Relaxed structures: Ti2Ta2NbCo5

Biaxial strain was applied to Ti2Ta2NbCo5 in the (110) plane. Positive strain is tensile. Indices refer to the conventional cell of the ordered crystal (P4/mmm). The atoms and the rest of the lattice relaxed, so that the only stress is the imposed one.

Ti2Ta2NbCo5 (P4/mmm), relaxed in PBEsol (GPAW) (doubtful):
{"group": "P4/mmm", "cell": {"a": 2.817, "c": 16.673}, "sites": [["Co", "1c", 0.5, 0.5, 0], ["Co", "2h", 0.5, 0.5, 0.181], ["Co", "2h", 0.5, 0.5, 0.3939], ["Nb", "1b", 0, 0, 0.5], ["Ta", "2g", 0, 0, 0.2907], ["Ti", "2g", 0, 0, 0.0934]]}

Ti2Ta2NbCo5 (P4/mmm), relaxed in PBE (VASP):
{"group": "P4/mmm", "cell": {"a": 2.858, "c": 16.788}, "sites": [["Co", "1c", 0.5, 0.5, 0], ["Co", "2h", 0.5, 0.5, 0.1804], ["Co", "2h", 0.5, 0.5, 0.3925], ["Nb", "1b", 0, 0, 0.5], ["Ta", "2g", 0, 0, 0.2901], ["Ti", "2g", 0, 0, 0.0933]]}

Ti2Ta2NbCo5 (P4/mmm), relaxed in vdW-DF (SIESTA):
{"group": "P4/mmm", "cell": {"a": 2.899, "c": 16.906}, "sites": [["Co", "1c", 0.5, 0.5, 0], ["Co", "2h", 0.5, 0.5, 0.1814], ["Co", "2h", 0.5, 0.5, 0.3931], ["Nb", "1b", 0, 0, 0.5], ["Ta", "2g", 0, 0, 0.2908], ["Ti", "2g", 0, 0, 0.0937]]}

Ti2Ta2NbCo5 (P4/mmm), -3% biaxial strain in the (110) plane, relaxed in PBEsol (GPAW) (doubtful):
{"group": "Cmmm", "cell": {"a": 3.865, "b": 4.158, "c": 16.17}, "sites": [["Co", "2b", 0, 0.5, 0], ["Co", "4l", 0, 0.5, 0.1794], ["Co", "4l", 0, 0.5, 0.3951], ["Nb", "2d", 0, 0, 0.5], ["Ta", "4k", 0, 0, 0.2902], ["Ti", "4k", 0, 0, 0.0935]]}

Ti2Ta2NbCo5 (P4/mmm), -3% biaxial strain in the (110) plane, relaxed in PBE (VASP):
{"group": "Cmmm", "cell": {"a": 3.921, "b": 4.215, "c": 16.283}, "sites": [["Co", "2b", 0, 0.5, 0], ["Co", "4l", 0, 0.5, 0.1793], ["Co", "4l", 0, 0.5, 0.3934], ["Nb", "2d", 0, 0, 0.5], ["Ta", "4k", 0, 0, 0.2898], ["Ti", "4k", 0, 0, 0.0934]]}

Ti2Ta2NbCo5 (P4/mmm), -3% biaxial strain in the (110) plane, relaxed in vdW-DF (SIESTA):
{"group": "Cmmm", "cell": {"a": 3.976, "b": 4.278, "c": 16.4}, "sites": [["Co", "2b", 0, 0.5, 0], ["Co", "4l", 0, 0.5, 0.181], ["Co", "4l", 0, 0.5, 0.3936], ["Nb", "2d", 0, 0, 0.5], ["Ta", "4k", 0, 0, 0.2906], ["Ti", "4k", 0, 0, 0.0938]]}

Ti2Ta2NbCo5 (P4/mmm), -1.5% biaxial strain in the (110) plane, relaxed in PBEsol (GPAW) (doubtful):
{"group": "Cmmm", "cell": {"a": 3.925, "b": 4.072, "c": 16.42}, "sites": [["Co", "2b", 0, 0.5, 0], ["Co", "4l", 0, 0.5, 0.1799], ["Co", "4l", 0, 0.5, 0.3943], ["Nb", "2d", 0, 0, 0.5], ["Ta", "4k", 0, 0, 0.2904], ["Ti", "4k", 0, 0, 0.0934]]}

Ti2Ta2NbCo5 (P4/mmm), -1.5% biaxial strain in the (110) plane, relaxed in PBE (VASP):
{"group": "Cmmm", "cell": {"a": 3.982, "b": 4.129, "c": 16.534}, "sites": [["Co", "2b", 0, 0.5, 0], ["Co", "4l", 0, 0.5, 0.1795], ["Co", "4l", 0, 0.5, 0.3928], ["Nb", "2d", 0, 0, 0.5], ["Ta", "4k", 0, 0, 0.2899], ["Ti", "4k", 0, 0, 0.0933]]}

Ti2Ta2NbCo5 (P4/mmm), -1.5% biaxial strain in the (110) plane, relaxed in vdW-DF (SIESTA):
{"group": "Cmmm", "cell": {"a": 4.038, "b": 4.188, "c": 16.654}, "sites": [["Co", "2b", 0, 0.5, 0], ["Co", "4l", 0, 0.5, 0.1809], ["Co", "4l", 0, 0.5, 0.3934], ["Nb", "2d", 0, 0, 0.5], ["Ta", "4k", 0, 0, 0.2907], ["Ti", "4k", 0, 0, 0.0937]]}

Ti2Ta2NbCo5 (P4/mmm), +1.5% biaxial strain in the (110) plane, relaxed in PBEsol (GPAW) (doubtful):
{"group": "Cmmm", "cell": {"a": 3.895, "b": 4.044, "c": 16.92}, "sites": [["Co", "2b", 0, 0.5, 0], ["Co", "4l", 0, 0.5, 0.1823], ["Co", "4l", 0, 0.5, 0.3939], ["Nb", "2d", 0, 0, 0.5], ["Ta", "4k", 0, 0, 0.2911], ["Ti", "4k", 0, 0, 0.0936]]}

Ti2Ta2NbCo5 (P4/mmm), +1.5% biaxial strain in the (110) plane, relaxed in PBE (VASP):
{"group": "Cmmm", "cell": {"a": 3.953, "b": 4.103, "c": 17.038}, "sites": [["Co", "2b", 0, 0.5, 0], ["Co", "4l", 0, 0.5, 0.1816], ["Co", "4l", 0, 0.5, 0.3925], ["Nb", "2d", 0, 0, 0.5], ["Ta", "4k", 0, 0, 0.2906], ["Ti", "4k", 0, 0, 0.0935]]}

Ti2Ta2NbCo5 (P4/mmm), +1.5% biaxial strain in the (110) plane, relaxed in vdW-DF (SIESTA):
{"group": "Cmmm", "cell": {"a": 4.011, "b": 4.161, "c": 17.161}, "sites": [["Co", "2b", 0, 0.5, 0], ["Co", "4l", 0, 0.5, 0.1819], ["Co", "4l", 0, 0.5, 0.393], ["Nb", "2d", 0, 0, 0.5], ["Ta", "4k", 0, 0, 0.291], ["Ti", "4k", 0, 0, 0.0937]]}

Ti2Ta2NbCo5 (P4/mmm), +3% biaxial strain in the (110) plane, relaxed in PBEsol (GPAW) (doubtful):
{"group": "Cmmm", "cell": {"a": 3.809, "b": 4.104, "c": 17.17}, "sites": [["Co", "2b", 0, 0.5, 0], ["Co", "4l", 0, 0.5, 0.1839], ["Co", "4l", 0, 0.5, 0.3943], ["Nb", "2d", 0, 0, 0.5], ["Ta", "4k", 0, 0, 0.2917], ["Ti", "4k", 0, 0, 0.094]]}

Ti2Ta2NbCo5 (P4/mmm), +3% biaxial strain in the (110) plane, relaxed in PBE (VASP):
{"group": "Cmmm", "cell": {"a": 3.867, "b": 4.164, "c": 17.29}, "sites": [["Co", "2b", 0, 0.5, 0], ["Co", "4l", 0, 0.5, 0.183], ["Co", "4l", 0, 0.5, 0.3928], ["Nb", "2d", 0, 0, 0.5], ["Ta", "4k", 0, 0, 0.2911], ["Ti", "4k", 0, 0, 0.0938]]}

Ti2Ta2NbCo5 (P4/mmm), +3% biaxial strain in the (110) plane, relaxed in vdW-DF (SIESTA):
{"group": "Cmmm", "cell": {"a": 3.921, "b": 4.222, "c": 17.415}, "sites": [["Co", "2b", 0, 0.5, 0], ["Co", "4l", 0, 0.5, 0.1832], ["Co", "4l", 0, 0.5, 0.3931], ["Nb", "2d", 0, 0, 0.5], ["Ta", "4k", 0, 0, 0.2913], ["Ti", "4k", 0, 0, 0.094]]}

Ti2Ta2NbCo5 (P4/mmm), +3% biaxial strain in the (110) plane, other dimensions held, relaxed in PBEsol (GPAW) (doubtful):
{"group": "Cmmm", "cell": {"a": 3.985, "b": 4.104, "c": 17.17}, "sites": [["Co", "2b", 0, 0.5, 0], ["Co", "4l", 0, 0.5, 0.1828], ["Co", "4l", 0, 0.5, 0.3933], ["Nb", "2d", 0, 0, 0.5], ["Ta", "4k", 0, 0, 0.2915], ["Ti", "4k", 0, 0, 0.0939]]}

Ti2Ta2NbCo5 (P4/mmm), +3% biaxial strain in the (110) plane, other dimensions held, relaxed in PBE (VASP):
{"group": "Cmmm", "cell": {"a": 4.043, "b": 4.164, "c": 17.29}, "sites": [["Co", "2b", 0, 0.5, 0], ["Co", "4l", 0, 0.5, 0.182], ["Co", "4l", 0, 0.5, 0.3916], ["Nb", "2d", 0, 0, 0.5], ["Ta", "4k", 0, 0, 0.291], ["Ti", "4k", 0, 0, 0.0938]]}

Ti2Ta2NbCo5 (P4/mmm), +3% biaxial strain in the (110) plane, other dimensions held, relaxed in vdW-DF (SIESTA):
{"group": "Cmmm", "cell": {"a": 4.099, "b": 4.222, "c": 17.415}, "sites": [["Co", "2b", 0, 0.5, 0], ["Co", "4l", 0, 0.5, 0.1827], ["Co", "4l", 0, 0.5, 0.3917], ["Nb", "2d", 0, 0, 0.5], ["Ta", "4k", 0, 0, 0.2914], ["Ti", "4k", 0, 0, 0.0942]]}
